Computed properties of YSc2As3 (P4/mmm)

This crystal was derived from YSc2N3 (P4/mmm; itself made from ScN by substitution) by replacing N by As.

VASP relaxed the cell in r2SCAN, with PBE PAW potentials (Sc_sv, As, Y_sv), a 520 eV cutoff, Gaussian smearing of 0.1 eV. That geometry also served for PBEsol (GPAW). A copy was also relaxed with LDA (Quantum ESPRESSO) and the machine-learned potential PET-MAD-S 1.6.

Computing times, on virtual CPUs of a shared server
Method | k-points | One run
r2SCAN (VASP) | 9×9×2 | not given
r2SCAN (GPAW) | 9×9×2 | 43 min on 8 CPUs
LDA (Quantum ESPRESSO) | 9×9×2 | not given
PBEsol (GPAW) | 9×9×2 | 10 min on 6 CPUs
HSE06 (VASP) | 5×5×1 | not given
PET-MAD-S 1.6 | n/a | under 1 s on 1 CPU
One run is the wall time to compute the 12-atom cell from scratch, at fixed geometry with those k-points, plus any analysis of its bands, orbitals and charges, which differs between methods.

The density of states is a broadened average over interpolated bands, and can be 20% or more from the value at the Fermi level itself.

The crystal is tetragonal (P4/mmm). Its primitive cell in fractional coordinates:
a, b, c = 3.971, 3.971, 16.792 Å; α, β, γ = 90°, 90°, 90°
As 0 0 0.1686
As 0.5 0.5 0.3393
As 0 0 0.5
As 0.5 0.5 0.6607
As 0 0 0.8314
As 0.5 0.5 0
Sc 0 0 0
Sc 0 0 0.3371
Sc 0.5 0.5 0.5
Sc 0 0 0.6629
Y 0.5 0.5 0.1695
Y 0.5 0.5 0.8305

At 0 K, PET-MAD-S 1.6 finds no imaginary vibration in a supercell of 48 atoms.

Method | Formation energy (eV/atom) | Volume per atom (Å³) | Bulk modulus (GPa) | Density of states within 0.4 eV of E_F (states/eV per atom)
r2SCAN | −1.653 | 22.07 | n/a | 0.10
LDA | −1.480 | 20.63 | n/a | 0.14
PET-MAD-S 1.6 | −1.649 | 22.05 | 85 | n/a
PBEsol | n/a | n/a | n/a | 0.14

It has no band gap in r2SCAN, and the states at the Fermi level are mainly Sc d and As p.